Monoclinic Ni2CuAl4 from first principles

The starting structure is a calculated one from the Alexandria database (agm005516927).

How was it computed?
We optimised the atoms and lattice with plane-wave PBEsol in our DFT code, keeping the symmetry. For comparison we relaxed it with MS1 (VASP) and the hybrid HSE06 (our DFT code).

Computing times, on virtual CPUs of a shared AMD EPYC server
Method | k-points | One run
PBEsol (our DFT code) | 11×11×2 | 70 s on 1 CPU
MS1 (VASP) | 11×11×2 | not given
r2SCAN (VASP) | 11×11×2 | not given
HSE06 (our DFT code) | 10×10×2 | 61 s on 8 CPUs
One run is the wall time to compute the 14-atom cell from scratch, at fixed geometry with those k-points, plus any analysis of its bands, orbitals and charges, which differs between methods.

PBEsol: This metal's shear constants change too much with the k-mesh or smearing to give. The properties listed below are for a state with no moment on Ni. HSE06 tends to make a metal's bands too wide and its moments too large, so a GGA is often nearer to measurement. MS1 is a meta-GGA “made simple”, with one fitted parameter. The density of states is a broadened average over interpolated bands, and can be 20% or more from the value at the Fermi level itself. The k-mesh alone can make changes of about 3% in the density of states, so its trend here is hardly resolved.

Where are the atoms?
The crystal is monoclinic (C2/m). Its primitive cell in POSCAR format:
Ni2CuAl4
1.0
2.0539 -2.0544 -0.0058
2.0539 2.0544 -0.0058
-1.8951 0 21.5484
Al Ni Cu
8 4 2
Direct
0.2698 0.2698 0.5419
0.7302 0.7302 0.4581
0.3306 0.3306 0.6698
0.6694 0.6694 0.3302
0.3918 0.3918 0.7989
0.6082 0.6082 0.2011
0.4557 0.4557 0.9402
0.5443 0.5443 0.0598
0.1379 0.1379 0.2642
0.8621 0.8621 0.7358
0.2018 0.2018 0.3982
0.7982 0.7982 0.6018
0.0747 0.0747 0.1295
0.9253 0.9253 0.8705

What is known of its stability?
At 0 K, PBEsol finds no imaginary vibration at the zone centre. OptPBE-vdW in the program VASP relaxes the crystal into a higher symmetry, or very nearly so.

What does the calculation predict?
Property | PBEsol | MS1 | HSE06
Formation energy (eV/atom) | −0.429 | −0.471 | −0.466
Bulk modulus (GPa) | 136 | n/a | 133
Density of states within 0.4 eV of E_F (states/eV per atom) | 0.32 | 0.30 | 0.23

The machine-learned potential SevenNet-l3i5 has no result, as it relaxes the crystal to another structure. The force field EAM has no result, as it relaxes the crystal to another structure.